Relaxed structures: Ta6VFe

The V and Fe atoms of Ta6VFe were arranged in different patterns on the sites that they share. All patterns used one cell of 16 atoms with 4 of these sites, and the atoms and the lattice relaxed.

Ta6VFe (Fmmm), relaxed in r2SCAN (VASP):
{"group": "Fmmm", "cell": {"a": 6.356, "b": 6.36, "c": 13.026}, "sites": [["Fe", "4b", 0, 0, 0.5], ["Ta", "8i", 0, 0, 0.2467], ["Ta", "16j", 0.25, 0.25, 0.1164], ["V", "4a", 0, 0, 0]]}

Ta6VFe (Fmmm), relaxed in PBEsol (GPAW):
{"group": "Fmmm", "cell": {"a": 6.324, "b": 6.333, "c": 12.883}, "sites": [["Fe", "4b", 0, 0, 0.5], ["Ta", "8i", 0, 0, 0.2474], ["Ta", "16j", 0.25, 0.25, 0.1172], ["V", "4a", 0, 0, 0]]}

Ta6VFe (Cmmm), spin-polarized, relaxed in r2SCAN (VASP):
{"group": "Cmmm", "cell": {"a": 6.364, "b": 13.016, "c": 3.204}, "sites": [["Fe", "2b", 0, 0.5, 0], ["Ta", "4i", 0, 0.248, 0], ["Ta", "8q", 0.2465, 0.3832, 0.5], ["V", "2a", 0, 0, 0]]}

Ta6VFe (Cmmm), spin-polarized, relaxed in PBEsol (GPAW):
{"group": "Cmmm", "cell": {"a": 6.325, "b": 12.87, "c": 3.176}, "sites": [["Fe", "2b", 0, 0.5, 0], ["Ta", "4i", 0, 0.2483, 0], ["Ta", "8q", 0.2463, 0.383, 0.5], ["V", "2a", 0, 0, 0]]}

Ta6VFe (Pmmm), spin-polarized, relaxed in r2SCAN (VASP):
{"group": "Pmmm", "cell": {"a": 3.203, "b": 6.377, "c": 6.488}, "sites": [["Fe", "1e", 0, 0.5, 0], ["Ta", "1c", 0, 0, 0.5], ["Ta", "1g", 0, 0.5, 0.5], ["Ta", "4v", 0.5, 0.2532, 0.2338], ["V", "1a", 0, 0, 0]]}

Ta6VFe (Pmmm), spin-polarized, relaxed in PBEsol (GPAW):
{"group": "Pmmm", "cell": {"a": 3.173, "b": 6.338, "c": 6.421}, "sites": [["Fe", "1e", 0, 0.5, 0], ["Ta", "1c", 0, 0, 0.5], ["Ta", "1g", 0, 0.5, 0.5], ["Ta", "4v", 0.5, 0.2535, 0.2344], ["V", "1a", 0, 0, 0]]}
